Relaxed structures: Pb6S2SeTe3

Biaxial strain was applied to Pb6S2SeTe3 in the (001) plane. Positive strain is tensile. Indices refer to the conventional cell of the ordered crystal (C2/m). On the hexagonal axes of the simpler crystal in which S and Se aren't told apart, (001) is of the type {0001}. The atoms and the rest of the lattice relaxed, so that the only stress is the imposed one.

Pb6S2SeTe3 (C2/m), relaxed in PBEsol (VASP):
{"group": "C2/m", "cell": {"a": 7.604, "b": 13.161, "c": 7.593, "beta": 109.48}, "sites": [["Pb", "4i", 0.2348, 0, 0.7246], ["Pb", "8j", 0.2461, 0.3299, 0.7279], ["S", "4h", 0, 0.1676, 0.5], ["Se", "2d", 0, 0.5, 0.5], ["Te", "2a", 0, 0, 0], ["Te", "4g", 0, 0.3366, 0]]}

Pb6S2SeTe3 (C2/m), relaxed in WC (GPAW):
{"group": "C2/m", "cell": {"a": 7.595, "b": 13.146, "c": 7.582, "beta": 109.49}, "sites": [["Pb", "4i", 0.2349, 0, 0.7248], ["Pb", "8j", 0.2461, 0.3299, 0.728], ["S", "4h", 0, 0.1676, 0.5], ["Se", "2d", 0, 0.5, 0.5], ["Te", "2a", 0, 0, 0], ["Te", "4g", 0, 0.3365, 0]]}

Pb6S2SeTe3 (C2/m), relaxed in LAK (VASP):
{"group": "C2/m", "cell": {"a": 7.883, "b": 13.654, "c": 7.895, "beta": 109.45}, "sites": [["Pb", "4i", 0.2361, 0, 0.7282], ["Pb", "8j", 0.246, 0.3301, 0.7284], ["S", "4h", 0, 0.1676, 0.5], ["Se", "2d", 0, 0.5, 0.5], ["Te", "2a", 0, 0, 0], ["Te", "4g", 0, 0.3356, 0]]}

Pb6S2SeTe3 (C2/m), -0.75% biaxial strain in the (001) plane, relaxed in r2SCAN (VASP):
{"group": "C2/m", "cell": {"a": 7.648, "b": 13.242, "c": 7.74, "beta": 109.22}, "sites": [["Pb", "4i", 0.2357, 0, 0.7263], ["Pb", "8j", 0.2461, 0.3301, 0.7286], ["S", "4h", 0, 0.1674, 0.5], ["Se", "2d", 0, 0.5, 0.5], ["Te", "2a", 0, 0, 0], ["Te", "4g", 0, 0.336, 0]]}

Pb6S2SeTe3 (C2/m), -0.75% biaxial strain in the (001) plane, relaxed in PBEsol (VASP):
{"group": "C2/m", "cell": {"a": 7.547, "b": 13.061, "c": 7.643, "beta": 109.2}, "sites": [["Pb", "4i", 0.2347, 0, 0.7246], ["Pb", "8j", 0.2463, 0.3299, 0.7284], ["S", "4h", 0, 0.1676, 0.5], ["Se", "2d", 0, 0.5, 0.5], ["Te", "2a", 0, 0, 0], ["Te", "4g", 0, 0.3367, 0]]}

Pb6S2SeTe3 (C2/m), -0.75% biaxial strain in the (001) plane, relaxed in WC (GPAW):
{"group": "C2/m", "cell": {"a": 7.538, "b": 13.047, "c": 7.632, "beta": 109.21}, "sites": [["Pb", "4i", 0.2348, 0, 0.7249], ["Pb", "8j", 0.2463, 0.3299, 0.7284], ["S", "4h", 0, 0.1676, 0.5], ["Se", "2d", 0, 0.5, 0.5], ["Te", "2a", 0, 0, 0], ["Te", "4g", 0, 0.3366, 0]]}

Pb6S2SeTe3 (C2/m), +0.75% biaxial strain in the (001) plane, relaxed in r2SCAN (VASP):
{"group": "C2/m", "cell": {"a": 7.763, "b": 13.442, "c": 7.646, "beta": 109.78}, "sites": [["Pb", "4i", 0.2359, 0, 0.7263], ["Pb", "8j", 0.2458, 0.3301, 0.7279], ["S", "4h", 0, 0.1675, 0.5], ["Se", "2d", 0, 0.5, 0.5], ["Te", "2a", 0, 0, 0], ["Te", "4g", 0, 0.3359, 0]]}

Pb6S2SeTe3 (C2/m), +0.75% biaxial strain in the (001) plane, relaxed in PBEsol (VASP):
{"group": "C2/m", "cell": {"a": 7.661, "b": 13.259, "c": 7.543, "beta": 109.77}, "sites": [["Pb", "4i", 0.2349, 0, 0.7246], ["Pb", "8j", 0.2459, 0.33, 0.7275], ["S", "4h", 0, 0.1676, 0.5], ["Se", "2d", 0, 0.5, 0.5], ["Te", "2a", 0, 0, 0], ["Te", "4g", 0, 0.3364, 0]]}

Pb6S2SeTe3 (C2/m), +0.75% biaxial strain in the (001) plane, relaxed in WC (GPAW):
{"group": "C2/m", "cell": {"a": 7.652, "b": 13.245, "c": 7.531, "beta": 109.78}, "sites": [["Pb", "4i", 0.2349, 0, 0.7247], ["Pb", "8j", 0.246, 0.33, 0.7276], ["S", "4h", 0, 0.1676, 0.5], ["Se", "2d", 0, 0.5, 0.5], ["Te", "2a", 0, 0, 0], ["Te", "4g", 0, 0.3365, 0]]}

Pb6S2SeTe3 (C2/m), +1.5% biaxial strain in the (001) plane, relaxed in r2SCAN (VASP):
{"group": "C2/m", "cell": {"a": 7.821, "b": 13.542, "c": 7.599, "beta": 110.06}, "sites": [["Pb", "4i", 0.2359, 0, 0.7262], ["Pb", "8j", 0.2457, 0.3301, 0.7275], ["S", "4h", 0, 0.1676, 0.5], ["Se", "2d", 0, 0.5, 0.5], ["Te", "2a", 0, 0, 0], ["Te", "4g", 0, 0.3358, 0]]}

Pb6S2SeTe3 (C2/m), +1.5% biaxial strain in the (001) plane, relaxed in PBEsol (VASP):
{"group": "C2/m", "cell": {"a": 7.718, "b": 13.357, "c": 7.493, "beta": 110.06}, "sites": [["Pb", "4i", 0.235, 0, 0.7245], ["Pb", "8j", 0.2457, 0.33, 0.727], ["S", "4h", 0, 0.1676, 0.5], ["Se", "2d", 0, 0.5, 0.5], ["Te", "2a", 0, 0, 0], ["Te", "4g", 0, 0.3364, 0]]}

Pb6S2SeTe3 (C2/m), +1.5% biaxial strain in the (001) plane, relaxed in WC (GPAW):
{"group": "C2/m", "cell": {"a": 7.709, "b": 13.343, "c": 7.481, "beta": 110.07}, "sites": [["Pb", "4i", 0.235, 0, 0.7246], ["Pb", "8j", 0.2458, 0.33, 0.7271], ["S", "4h", 0, 0.1677, 0.5], ["Se", "2d", 0, 0.5, 0.5], ["Te", "2a", 0, 0, 0], ["Te", "4g", 0, 0.3364, 0]]}

Pb6S2SeTe3 (C2/m), +1.5% biaxial strain in the (001) plane, relaxed in LAK (VASP):
{"group": "C2/m", "cell": {"a": 8.001, "b": 13.859, "c": 7.809, "beta": 109.98}, "sites": [["Pb", "4i", 0.2362, 0, 0.7282], ["Pb", "8j", 0.246, 0.3301, 0.7281], ["S", "4h", 0, 0.1678, 0.5], ["Se", "2d", 0, 0.5, 0.5], ["Te", "2a", 0, 0, 0], ["Te", "4g", 0, 0.3356, 0]]}

Pb6S2SeTe3 (C2/m), +1.5% biaxial strain in the (001) plane, other dimensions held, relaxed in r2SCAN (VASP):
{"group": "C2/m", "cell": {"a": 7.821, "b": 13.542, "c": 7.706, "beta": 109.77}, "sites": [["Pb", "4i", 0.2359, 0, 0.7264], ["Pb", "8j", 0.2459, 0.3301, 0.728], ["S", "4h", 0, 0.1674, 0.5], ["Se", "2d", 0, 0.5, 0.5], ["Te", "2a", 0, 0, 0], ["Te", "4g", 0, 0.3357, 0]]}

Pb6S2SeTe3 (C2/m), +1.5% biaxial strain in the (001) plane, other dimensions held, relaxed in PBEsol (VASP):
{"group": "C2/m", "cell": {"a": 7.718, "b": 13.357, "c": 7.606, "beta": 109.75}, "sites": [["Pb", "4i", 0.2351, 0, 0.725], ["Pb", "8j", 0.2459, 0.33, 0.7277], ["S", "4h", 0, 0.1675, 0.5], ["Se", "2d", 0, 0.5, 0.5], ["Te", "2a", 0, 0, 0], ["Te", "4g", 0, 0.3363, 0]]}

Pb6S2SeTe3 (C2/m), +1.5% biaxial strain in the (001) plane, other dimensions held, relaxed in WC (GPAW):
{"group": "C2/m", "cell": {"a": 7.709, "b": 13.343, "c": 7.595, "beta": 109.76}, "sites": [["Pb", "4i", 0.2353, 0, 0.7254], ["Pb", "8j", 0.2459, 0.33, 0.7276], ["S", "4h", 0, 0.1675, 0.5], ["Se", "2d", 0, 0.5, 0.5], ["Te", "2a", 0, 0, 0], ["Te", "4g", 0, 0.3362, 0]]}
